Relaxed structures: NaPS3

In NaPS3, one S atom in 24 (site 1 of 5) was replaced by Cl or Se. All runs used one cell of 40 atoms, in which the atoms and the lattice relaxed.

NaPS3 (P21/m), relaxed in r2SCAN:
{"group": "P2_1/m", "cell": {"a": 6.731, "b": 7.865, "c": 9.103, "beta": 90.23}, "sites": [["Na", "4f", 0.195, 0.0162, 0.2968], ["P", "2e", 0.1679, 0.75, 0.9286], ["P", "2e", 0.2914, 0.75, 0.6219], ["S", "2e", 0.0543, 0.75, 0.4893], ["S", "2e", 0.1259, 0.25, 0.0548], ["S", "2e", 0.3332, 0.75, 0.1068], ["S", "2e", 0.4465, 0.25, 0.4758], ["S", "4f", 0.2656, 0.5521, 0.7802]]}

NaPS3 (P21/m), relaxed in r2SCAN+rVV10:
{"group": "P2_1/m", "cell": {"a": 6.632, "b": 7.701, "c": 8.992, "beta": 90.18}, "sites": [["Na", "4f", 0.2047, 0.0167, 0.2982], ["P", "2e", 0.1683, 0.75, 0.9276], ["P", "2e", 0.2853, 0.75, 0.6164], ["S", "2e", 0.0428, 0.75, 0.4849], ["S", "2e", 0.1299, 0.25, 0.0518], ["S", "2e", 0.3414, 0.75, 0.1053], ["S", "2e", 0.4513, 0.25, 0.4868], ["S", "4f", 0.2643, 0.5476, 0.7766]]}

NaPS3 (P21/m), relaxed in r2SCAN0:
{"group": "P2_1/m", "cell": {"a": 6.754, "b": 7.874, "c": 9.06, "beta": 90.88}, "sites": [["Na", "4f", 0.1908, 0.016, 0.2993], ["P", "2e", 0.1689, 0.75, 0.9301], ["P", "2e", 0.2915, 0.75, 0.6265], ["S", "2e", 0.0544, 0.75, 0.4936], ["S", "2e", 0.1226, 0.25, 0.0582], ["S", "2e", 0.3287, 0.75, 0.1118], ["S", "2e", 0.451, 0.25, 0.4724], ["S", "4f", 0.2683, 0.5545, 0.7844]]}

Cl substituting for S (site 1 of 5) in NaPS3 (P21/m), 1 in 24, spin-polarized, relaxed in HSE06:
40
Lattice="-6.9287 -8.0309 0.0757 -6.9287 8.0309 0.0757 7.0767 0 -9.1981" pbc="T T T"
P -1.236 -6.023 -8.591
S 0.959 2.008 -8.565
P -1.021 2.008 -8.501
Cl -5.504 2.008 -8.274
S 2.328 -1.986 -8.058
S -4.6 -2.029 -7.982
S 5.125 0.454 -7.296
S -1.804 -4.47 -7.22
S -1.739 0.467 -7.185
S -1.739 3.549 -7.185
Na 1.361 0.138 -6.389
Na 1.361 3.877 -6.389
Na -5.467 0.147 -6.316
Na -5.467 3.868 -6.316
P -1.962 -6.023 -5.79
P -1.912 2.008 -5.744
S -3.712 -6.023 -4.879
S -3.642 2.008 -4.795
S 0.49 -1.998 -4.577
S -6.438 -2.017 -4.501
S -7.291 2.008 -4.513
S -0.308 2.008 -4.543
S -3.094 -2.018 -4.175
S -3.094 6.033 -4.175
P -4.855 -2.021 -3.278
P -4.855 6.036 -3.278
Na -1.261 -0.141 -2.779
Na -8.189 -3.874 -2.703
Na -8.142 -0.131 -2.655
Na -8.142 4.146 -2.655
S -5.062 -0.472 -1.851
S -5.062 4.488 -1.851
S -5.022 -3.558 -1.834
S -11.95 -0.457 -1.759
S -2.397 2.008 -1.152
S -9.1 2.008 -0.989
S -7.746 -2.046 -0.481
P -5.767 -2.019 -0.536
P -5.767 6.034 -0.536
S -7.746 6.062 -0.481

Cl substituting for S (site 1 of 5) in NaPS3 (P21/m), 1 in 24, spin-polarized, relaxed in PBEsol:
40
Lattice="-6.6781 -7.7728 -0.0157 -6.6781 7.7728 -0.0157 6.7014 0 -8.9078" pbc="T T T"
S 0.929 1.943 -8.483
P -1.33 -5.83 -8.358
Cl -5.388 1.943 -8.286
P -1.061 1.943 -8.312
S -4.369 -1.962 -7.959
S 2.309 -1.924 -7.944
S -1.71 0.379 -6.962
S -1.71 3.507 -6.962
S -1.825 -4.251 -6.94
S 4.853 0.364 -6.924
Na -5.272 0.132 -6.267
Na -5.272 3.755 -6.267
Na 1.391 0.147 -6.243
Na 1.391 3.739 -6.243
P -1.908 -5.83 -5.519
P -1.867 1.943 -5.525
S -6.409 -1.972 -4.598
S 0.269 -1.914 -4.582
S -3.615 1.943 -4.578
S -3.641 -5.83 -4.54
S -3.04 -1.945 -4.378
S -6.943 1.943 -4.39
S -3.04 5.832 -4.378
S -0.263 1.943 -4.321
P -4.786 -1.959 -3.424
P -4.786 5.846 -3.424
Na -8.092 -3.75 -2.714
Na -1.329 -3.735 -2.683
Na -8.007 -0.152 -2.699
Na -1.414 -0.136 -2.698
S -4.874 -3.515 -1.975
S -11.552 -0.371 -1.991
S -4.937 -0.387 -1.997
S -4.937 4.273 -1.997
S -8.88 1.943 -1.025
S -2.512 1.943 -1.04
P -5.545 -1.957 -0.634
P -5.545 5.843 -0.634
S -7.531 -1.989 -0.451
S -7.531 5.876 -0.451

Cl substituting for S (site 1 of 5) in NaPS3 (P21/m), 1 in 24, spin-polarized, relaxed in r2SCAN:
40
Lattice="-6.7845 -7.8909 0.0535 -6.7845 7.8909 0.0535 6.9009 0 -9.1016" pbc="T T T"
P -1.241 -5.918 -8.477
S 1.001 1.973 -8.512
P -0.982 1.973 -8.414
Cl -5.337 1.973 -8.251
S -4.468 -1.994 -7.993
S 2.316 -1.952 -8.047
S -1.765 -4.35 -7.075
S -1.677 0.419 -7.071
S 5.019 0.405 -7.129
S -1.677 3.526 -7.071
Na -5.3 0.136 -6.274
Na 1.412 0.134 -6.312
Na -5.3 3.81 -6.274
Na 1.412 3.812 -6.312
P -1.87 -5.918 -5.641
P -1.83 1.973 -5.627
S -3.599 -5.918 -4.679
S -3.557 1.973 -4.663
S -6.439 -1.987 -4.557
S 0.346 -1.958 -4.611
S -7.028 1.973 -4.429
S -0.222 1.973 -4.433
S -3.091 -1.978 -4.298
S -3.091 5.923 -4.298
P -4.836 -1.986 -3.362
P -4.836 5.932 -3.362
Na -1.334 -0.131 -2.766
Na -8.119 -3.814 -2.713
Na -1.282 -3.812 -2.734
Na -8.066 -0.134 -2.681
S -4.959 -3.536 -1.91
S -5.005 -0.426 -1.93
S -5.005 4.371 -1.93
S -4.959 7.481 -1.91
S -2.421 1.973 -1.082
S -8.933 1.973 -0.967
P -5.669 -1.984 -0.579
P -5.669 5.93 -0.579
S -7.65 -2.011 -0.47
S -7.65 5.957 -0.47

Cl substituting for S (site 1 of 5) in NaPS3 (P21/m), 1 in 24, spin-polarized, relaxed in r2SCAN+rVV10:
40
Lattice="-6.6771 -7.7113 0.0217 -6.6771 7.7113 0.0217 6.7503 0 -8.9812" pbc="T T T"
S 0.986 1.928 -8.458
P -1.254 -5.784 -8.381
P -0.998 1.928 -8.325
Cl -5.249 1.928 -8.217
S -4.372 -1.952 -7.976
S 2.305 -1.904 -7.998
S -1.736 -4.214 -6.966
S -1.667 0.371 -6.974
S 4.941 0.359 -6.988
S -1.667 3.484 -6.974
Na -5.182 0.121 -6.225
Na 1.44 0.135 -6.243
Na -5.182 3.735 -6.225
Na 1.44 3.721 -6.243
P -1.821 -5.784 -5.535
P -1.797 1.928 -5.533
S -3.542 -5.784 -4.551
S -6.428 -1.954 -4.584
S 0.249 -1.902 -4.606
S -3.519 1.928 -4.551
S -3.085 -1.931 -4.378
S -6.87 1.928 -4.365
S -3.085 5.787 -4.378
S -0.189 1.928 -4.346
P -4.815 -1.947 -3.411
P -4.815 5.803 -3.411
Na -1.347 -3.713 -2.719
Na -8.024 -0.142 -2.697
Na -1.422 -0.119 -2.737
Na -1.422 3.974 -2.737
S -4.894 -3.498 -1.957
S -4.956 -0.382 -1.983
S -4.956 4.237 -1.983
S -4.894 7.354 -1.957
S -8.831 1.928 -0.976
S -2.467 1.928 -1.024
P -5.578 -1.944 -0.617
P -5.578 5.799 -0.617
S -7.559 -1.977 -0.464
S -7.559 5.832 -0.464

Cl substituting for S (site 1 of 5) in NaPS3 (P21/m), 1 in 24, spin-polarized, relaxed in r2SCAN0:
40
Lattice="-6.7989 -7.8796 0.0264 -6.7989 7.8796 0.0264 6.8801 0 -9.0629" pbc="T T T"
P -1.284 -5.91 -8.479
S 0.922 1.97 -8.494
P -1.051 1.97 -8.4
Cl -5.403 1.97 -8.237
S -4.524 -1.992 -8.003
S 2.275 -1.947 -8.03
S -1.794 -4.361 -7.098
S -1.746 0.432 -7.075
S 5.005 0.422 -7.124
S -1.746 3.508 -7.075
Na -5.344 0.137 -6.286
Na 1.354 0.138 -6.319
Na -5.344 3.803 -6.286
Na 1.354 3.802 -6.319
P -1.929 -5.91 -5.67
P -1.897 1.97 -5.641
S -3.663 -5.91 -4.74
S -3.612 1.97 -4.677
S 0.385 -1.95 -4.575
S -6.414 -1.99 -4.549
S -7.124 1.97 -4.47
S -0.291 1.97 -4.459
S -3.08 -1.982 -4.28
S -3.08 5.922 -4.28
P -4.82 -1.992 -3.358
P -4.82 5.931 -3.358
Na -1.331 -0.133 -2.759
Na -8.13 -3.807 -2.733
Na -1.269 -3.804 -2.719
Na -8.068 -0.136 -2.693
S -4.952 -3.525 -1.915
S -11.75 -0.415 -1.889
S -4.998 -0.445 -1.938
S -4.998 4.385 -1.938
S -2.428 1.97 -1.083
S -8.959 1.97 -0.996
P -5.665 -1.986 -0.607
P -5.665 5.926 -0.607
S -7.637 -2.015 -0.509
S -7.637 5.955 -0.509

Se substituting for S (site 1 of 5) in NaPS3 (P21/m), 1 in 24, relaxed in HSE06:
40
Lattice="-6.8677 -8.0476 0.0749 -6.8677 8.0476 0.0749 7.0072 0 -9.2229" pbc="T T T"
Se 1.093 -6.036 -8.706
S 0.93 2.012 -8.602
P -1.042 -6.036 -8.55
P -1.046 2.012 -8.511
S 2.335 -1.996 -8.107
S -4.533 -2.028 -8.032
S -1.713 -7.579 -7.217
S -1.713 -4.493 -7.217
S -1.751 0.469 -7.191
S -1.751 3.554 -7.191
Na 1.349 0.127 -6.427
Na 1.349 3.897 -6.427
Na -5.465 0.109 -6.318
Na -5.465 3.915 -6.318
P -1.921 -6.036 -5.782
P -1.93 2.012 -5.751
S -3.693 -6.036 -4.911
S -3.684 2.012 -4.845
S 0.486 -2.016 -4.605
S -6.381 -2.008 -4.53
S -7.219 2.012 -4.469
S -0.335 2.012 -4.544
S -3.034 -1.996 -4.183
S -3.034 6.02 -4.183
P -4.802 -2.003 -3.303
P -4.802 6.026 -3.303
Na -1.235 -3.896 -2.719
Na -1.219 -0.12 -2.717
Na -8.087 -3.903 -2.642
Na -8.102 -0.127 -2.644
S -4.999 -3.549 -1.872
S -5.009 -0.462 -1.866
S -5.009 4.486 -1.866
S -4.999 7.573 -1.872
S -2.245 2.012 -1.053
S -9.092 2.012 -0.955
P -5.711 -2.008 -0.551
P -5.711 6.032 -0.551
S -7.688 -2.016 -0.466
S -7.688 6.039 -0.466

Se substituting for S (site 1 of 5) in NaPS3 (P21/m), 1 in 24, relaxed in PBEsol:
40
Lattice="-6.6085 -7.7136 -0.0941 -6.6085 7.7136 -0.0941 6.5173 0 -8.9171" pbc="T T T"
Se 0.924 -5.785 -8.719
S 0.709 1.928 -8.605
P -1.219 -5.785 -8.393
P -1.268 1.928 -8.345
S -4.371 -1.94 -8.185
S 2.238 -1.917 -8.091
S -1.776 -7.353 -7.013
S -1.776 -4.217 -7.013
S -1.861 0.362 -6.978
S -1.861 3.495 -6.978
Na -5.261 0.122 -6.43
Na 1.265 0.131 -6.379
Na -5.261 3.735 -6.43
Na 1.265 3.725 -6.379
P -1.981 -5.785 -5.581
P -2.006 1.928 -5.535
S -6.302 -1.918 -4.753
S -3.784 -5.785 -4.736
S 0.307 -1.938 -4.659
S -3.775 1.928 -4.627
S -2.919 -1.906 -4.418
S -7.021 1.928 -4.435
S -0.389 1.928 -4.36
S -2.919 5.762 -4.418
P -4.708 -1.917 -3.544
P -4.708 5.774 -3.544
Na -7.982 -3.725 -2.732
Na -8.01 -0.14 -2.726
Na -1.401 -3.717 -2.632
Na -1.373 -0.132 -2.637
S -4.885 -3.496 -2.119
S -4.894 -0.358 -2.1
S -4.894 4.215 -2.1
S -4.885 7.353 -2.119
S -8.982 1.928 -1
S -2.349 1.928 -0.933
P -5.479 -1.933 -0.741
P -5.479 5.789 -0.741
S -7.46 -1.94 -0.489
S -7.46 5.797 -0.489

Se substituting for S (site 1 of 5) in NaPS3 (P21/m), 1 in 24, relaxed in r2SCAN:
40
Lattice="-6.7365 -7.9005 0.0512 -6.7365 7.9005 0.0512 6.8426 0 -9.1211" pbc="T T T"
Se 1.102 -5.925 -8.655
S 0.933 1.975 -8.555
P -1.035 -5.925 -8.449
P -1.043 1.975 -8.416
S 2.325 -1.953 -8.085
S -4.411 -1.997 -8.034
S -1.675 -7.481 -7.089
S -1.675 -4.37 -7.089
S -1.718 0.42 -7.067
S -1.718 3.53 -7.067
Na 1.379 0.125 -6.354
Na 1.379 3.826 -6.354
Na -5.29 0.103 -6.273
Na -5.29 3.848 -6.273
P -1.846 -5.925 -5.647
P -1.86 1.975 -5.62
S -3.604 -5.925 -4.739
S -3.599 1.975 -4.677
S -6.38 -1.969 -4.58
S 0.357 -1.981 -4.631
S -6.994 1.975 -4.385
S -0.247 1.975 -4.441
S -3.027 -1.953 -4.303
S -3.027 5.903 -4.303
P -4.78 -1.961 -3.382
P -4.78 5.911 -3.382
Na -8.021 -3.831 -2.657
Na -1.306 -3.825 -2.713
Na -8.043 -0.125 -2.662
Na -1.284 -0.119 -2.708
S -4.935 -3.52 -1.945
S -4.95 -0.408 -1.938
S -4.95 4.358 -1.938
S -4.935 7.47 -1.945
S -2.259 1.975 -0.994
S -8.982 1.975 -0.926
P -5.615 -1.967 -0.592
P -5.615 5.917 -0.592
S -7.594 -1.977 -0.456
S -7.594 5.927 -0.456

Se substituting for S (site 1 of 5) in NaPS3 (P21/m), 1 in 24, relaxed in r2SCAN+rVV10:
40
Lattice="-6.6278 -7.7222 0.0195 -6.6278 7.7222 0.0195 6.6904 0 -9.0021" pbc="T T T"
Se 1.067 -5.792 -8.598
S 0.911 1.931 -8.501
P -1.07 -5.792 -8.346
P -1.065 1.931 -8.318
S -4.313 -1.953 -8.023
S 2.315 -1.908 -8.043
S -1.676 -7.35 -6.975
S -1.676 -4.233 -6.975
S -1.709 0.373 -6.96
S -1.709 3.488 -6.96
Na 1.409 0.124 -6.287
Na 1.409 3.737 -6.287
Na -5.152 0.1 -6.242
Na -5.152 3.761 -6.242
P -1.811 -5.792 -5.534
P -1.825 1.931 -5.515
S -3.557 -5.792 -4.595
S -6.358 -1.925 -4.616
S 0.27 -1.936 -4.635
S -3.555 1.931 -4.551
S -3.009 -1.908 -4.383
S -0.208 1.931 -4.35
S -3.009 5.769 -4.383
S -6.84 1.931 -4.327
P -4.751 -1.916 -3.436
P -4.751 5.777 -3.436
Na -7.983 -3.744 -2.665
Na -1.377 -3.736 -2.693
Na -8.005 -0.125 -2.673
Na -1.355 -0.118 -2.684
S -4.876 -3.478 -2
S -4.891 -0.36 -1.993
S -4.891 4.221 -1.993
S -4.876 7.339 -2
S -8.895 1.931 -0.917
S -2.293 1.931 -0.948
P -5.522 -1.922 -0.635
P -5.522 5.783 -0.635
S -7.5 -1.932 -0.452
S -7.5 5.793 -0.452

Se substituting for S (site 1 of 5) in NaPS3 (P21/m), 1 in 24, relaxed in r2SCAN0:
40
Lattice="-6.751 -7.8986 0.0529 -6.751 7.8986 0.0529 6.8598 0 -9.1036" pbc="T T T"
Se 1.068 -5.924 -8.615
S 0.911 1.975 -8.522
P -1.056 -5.924 -8.425
P -1.057 1.975 -8.396
S 2.321 -1.952 -8.062
S -4.43 -1.997 -8.009
S -1.703 -7.463 -7.086
S -1.703 -4.385 -7.086
S -1.735 0.436 -7.067
S -1.735 3.513 -7.067
Na -5.32 0.101 -6.264
Na 1.368 0.124 -6.345
Na -5.32 3.848 -6.264
Na 1.368 3.825 -6.345
P -1.873 -5.924 -5.654
P -1.881 1.975 -5.631
S -3.621 -5.924 -4.748
S -3.613 1.975 -4.696
S 0.392 -1.98 -4.598
S -6.359 -1.969 -4.545
S -0.277 1.975 -4.455
S -7.041 1.975 -4.399
S -3.023 -1.951 -4.267
S -3.023 5.9 -4.267
P -4.767 -1.959 -3.353
P -4.767 5.908 -3.353
Na -1.289 -3.825 -2.704
Na -8.04 -0.124 -2.651
Na -1.268 -0.116 -2.697
Na -8.019 -3.833 -2.644
S -4.923 -3.5 -1.925
S -4.941 -0.421 -1.92
S -4.941 4.371 -1.92
S -4.923 7.45 -1.925
S -2.256 1.975 -0.997
S -8.986 1.975 -0.929
P -5.61 -1.965 -0.594
P -5.61 5.914 -0.594
S -7.58 -1.976 -0.471
S -7.58 5.926 -0.471
